Computed properties of MnAsTe2 (R-3m)

MnAsTe2 was derived from AsTe (Fm-3m) by making a 1 + 1 superlattice of As and Mn (111) planes.

VASP relaxed the cell in PBEsol, with PBE PAW potentials (Mn_pv, As, Te), a 500 eV cutoff, Gaussian smearing of 0.1 eV. That geometry also served for the hybrid HSE06 (VASP) and r2SCAN+SOC (VASP). A copy was also relaxed with the machine-learned potential PET-OMat-S.

Computing times, on virtual CPUs of a shared AMD EPYC server
Method | k-points | One run
PBEsol (VASP) | 11×11×11 | not given
r2SCAN+SOC (VASP) | 11×11×11 | not given
r2SCAN (VASP) | 11×11×11 | not given
TM (VASP) | 11×11×11 | not given
HSE06 (VASP) | 10×10×10 | not given
RPA@PBEsol (VASP) | n/a | not given
PET-OMat-S | n/a | under 1 s on 1 CPU
PBEsol+DMFT (w2dynamics) | 10×10×10 | 8.4 min on 8 CPUs
One run is the wall time to compute the 4-atom cell from scratch, at fixed geometry with those k-points, plus any analysis of its bands, orbitals and charges, which differs between methods. HSE06 (VASP) takes its exact exchange from every second k-point along each axis. The RPA's time for a cell covers about twenty starts of its program, on the primitive cell and several k-meshes, which count as one run. DMFT's k-points and times are for primitive cells, which can have fewer atoms, and one run covers its bands and all the iterations of its loop.

The formation energy's elemental references include antiferromagnetic fcc Mn. HSE06 tends to make a metal's bands too wide and its moments too large, so a GGA is often nearer to measurement. The density of states is a broadened average over interpolated bands, and can be 20% or more from the value at the Fermi level itself. The spins were started parallel, and another order may lie lower.

The crystal is trigonal (R-3m). Its primitive cell in extended XYZ format, in Å:
4
Lattice="2.0231 -3.5042 0 -4.0463 0 0 -2.0231 1.1681 -6.6775" pbc="T T T"
Mn 0 0 0
As -2.023 -1.168 -3.339
Te -4.046 0 -5.112
Te 0 -2.336 -1.566

Property | Method and value
Formation energy (eV/atom) | PBEsol gives 0.160, PET-OMat-S gives 0.118
Spin moment per atom (μB) | PBEsol gives 1.08, HSE06 gives 1.19, r2SCAN+SOC gives 1.14
Volume per atom (Å³) | PBEsol gives 23.67, PET-OMat-S gives 25.28
Bulk modulus (GPa) | PET-OMat-S gives 51
Density of states within 0.4 eV of E_F (states/eV per atom) | PBEsol gives 0.87, HSE06 gives 0.52, r2SCAN+SOC gives 0.61

It has no band gap in PBEsol, and the states at the Fermi level are mainly Mn d and As p. It has none in HSE06 either. Dynamical mean-field theory (PBEsol+DMFT in w2dynamics; U = 6 eV and J = 0.76 eV on Mn d; a static U of 2 eV on As p and 2 eV on Te p) describes the paramagnet at 600 K. Such results depend on U and J, and some true Mott insulators stay metals. The paramagnet is a metal whose carriers scatter strongly off the large moments of Mn, so no mass enhancement is given. It has unscreened d moments of up to 3.8 μB.

At 0 K, PET-OMat-S finds it unstable, with imaginary vibration at the zone centre (down to 29i cm⁻¹). In PBEsol it is unstable against its elements. The RPA's numerical error is about 5 meV per atom in a crystal with a clear gap and 15 in one without (40 in a magnetic metal), or at times three times that, so it doesn't resolve smaller differences. Its formation energies count from magnetic elements whose own energies can be 0.1 to 0.2 eV per atom off. In RPA@PBEsol (VASP), at the PBEsol geometry and so with some strain energy, this crystal's formation energy from the elements is 0.007 eV/atom.